Relaxed structures: Zr3Pd4

In Zr3Pd4, one Pd atom in 16 (site 2 of 3) was replaced by Cu, Zn or Pt. All runs used one cell of 28 atoms, in which the atoms and the lattice relaxed.

Cu substituting for Pd (site 2 of 3) in Zr3Pd4 (R-3), 1 in 16, relaxed in r2SCAN:
{"group": "R-3", "cell": {"a": 12.592, "c": 11.035}, "sites": [["Cu", "3b", 0, 0, 0.5], ["Pd", "3a", 0, 0, 0], ["Pd", "6c", 0, 0, 0.2719], ["Pd", "18f", 0.0531, 0.266, 0.3955], ["Pd", "18f", 0.0546, 0.272, 0.8966], ["Zr", "18f", 0.0411, 0.2101, 0.1401], ["Zr", "18f", 0.0439, 0.2229, 0.6382]]}

Cu substituting for Pd (site 2 of 3) in Zr3Pd4 (R-3), 1 in 16, relaxed in PBEsol:
{"group": "R-3", "cell": {"a": 12.491, "c": 10.939}, "sites": [["Cu", "3b", 0, 0, 0.5], ["Pd", "3a", 0, 0, 0], ["Pd", "6c", 0, 0, 0.2693], ["Pd", "18f", 0.0532, 0.2661, 0.395], ["Pd", "18f", 0.0545, 0.2716, 0.896], ["Zr", "18f", 0.0419, 0.211, 0.1397], ["Zr", "18f", 0.0444, 0.2223, 0.6379]]}

Cu substituting for Pd (site 2 of 3) in Zr3Pd4 (R-3), 1 in 16, relaxed in HSE06:
{"group": "R-3", "cell": {"a": 12.574, "c": 11.04}, "sites": [["Cu", "3b", 0, 0, 0.5], ["Pd", "3a", 0, 0, 0], ["Pd", "6c", 0, 0, 0.2717], ["Pd", "18f", 0.053, 0.2656, 0.3967], ["Pd", "18f", 0.0546, 0.2718, 0.8976], ["Zr", "18f", 0.0408, 0.2109, 0.1416], ["Zr", "18f", 0.0437, 0.224, 0.6401]]}

Zn substituting for Pd (site 2 of 3) in Zr3Pd4 (R-3), 1 in 16, relaxed in r2SCAN:
{"group": "R-3", "cell": {"a": 12.618, "c": 11.053}, "sites": [["Pd", "3a", 0, 0, 0], ["Pd", "6c", 0, 0, 0.275], ["Pd", "18f", 0.0525, 0.2627, 0.3961], ["Pd", "18f", 0.0546, 0.2734, 0.8965], ["Zn", "3b", 0, 0, 0.5], ["Zr", "18f", 0.0412, 0.2092, 0.1398], ["Zr", "18f", 0.044, 0.2265, 0.6415]]}

Zn substituting for Pd (site 2 of 3) in Zr3Pd4 (R-3), 1 in 16, relaxed in PBEsol:
{"group": "R-3", "cell": {"a": 12.516, "c": 10.953}, "sites": [["Pd", "3a", 0, 0, 0], ["Pd", "6c", 0, 0, 0.2728], ["Pd", "18f", 0.0527, 0.2627, 0.3956], ["Pd", "18f", 0.0545, 0.2731, 0.8961], ["Zn", "3b", 0, 0, 0.5], ["Zr", "18f", 0.042, 0.2098, 0.1394], ["Zr", "18f", 0.0444, 0.2262, 0.6412]]}

Zn substituting for Pd (site 2 of 3) in Zr3Pd4 (R-3), 1 in 16, relaxed in HSE06:
{"group": "R-3", "cell": {"a": 12.606, "c": 11.044}, "sites": [["Pd", "3a", 0, 0, 0], ["Pd", "6c", 0, 0, 0.2747], ["Pd", "18f", 0.0523, 0.2624, 0.3973], ["Pd", "18f", 0.0545, 0.273, 0.8974], ["Zn", "3b", 0, 0, 0.5], ["Zr", "18f", 0.041, 0.2104, 0.1412], ["Zr", "18f", 0.0437, 0.2273, 0.6434]]}

Pt substituting for Pd (site 2 of 3) in Zr3Pd4 (R-3), 1 in 16, relaxed in r2SCAN:
{"group": "R-3", "cell": {"a": 12.561, "c": 11.103}, "sites": [["Pd", "3a", 0, 0, 0], ["Pd", "6c", 0, 0, 0.2445], ["Pd", "18f", 0.054, 0.2682, 0.8957], ["Pd", "18f", 0.0547, 0.2728, 0.3955], ["Pt", "3b", 0, 0, 0.5], ["Zr", "18f", 0.0421, 0.2131, 0.636], ["Zr", "18f", 0.0424, 0.2179, 0.1375]]}

Pt substituting for Pd (site 2 of 3) in Zr3Pd4 (R-3), 1 in 16, relaxed in PBEsol:
{"group": "R-3", "cell": {"a": 12.464, "c": 11.003}, "sites": [["Pd", "3a", 0, 0, 0], ["Pd", "6c", 0, 0, 0.2452], ["Pd", "18f", 0.054, 0.268, 0.8953], ["Pd", "18f", 0.0546, 0.2722, 0.3951], ["Pt", "3b", 0, 0, 0.5], ["Zr", "18f", 0.0428, 0.2136, 0.6361], ["Zr", "18f", 0.0431, 0.218, 0.1373]]}

Pt substituting for Pd (site 2 of 3) in Zr3Pd4 (R-3), 1 in 16, relaxed in HSE06:
{"group": "R-3", "cell": {"a": 12.538, "c": 11.095}, "sites": [["Pd", "3a", 0, 0, 0], ["Pd", "6c", 0, 0, 0.2451], ["Pd", "18f", 0.054, 0.2686, 0.8966], ["Pd", "18f", 0.0546, 0.272, 0.3965], ["Pt", "3b", 0, 0, 0.5], ["Zr", "18f", 0.0414, 0.2139, 0.6371], ["Zr", "18f", 0.0419, 0.2182, 0.1382]]}
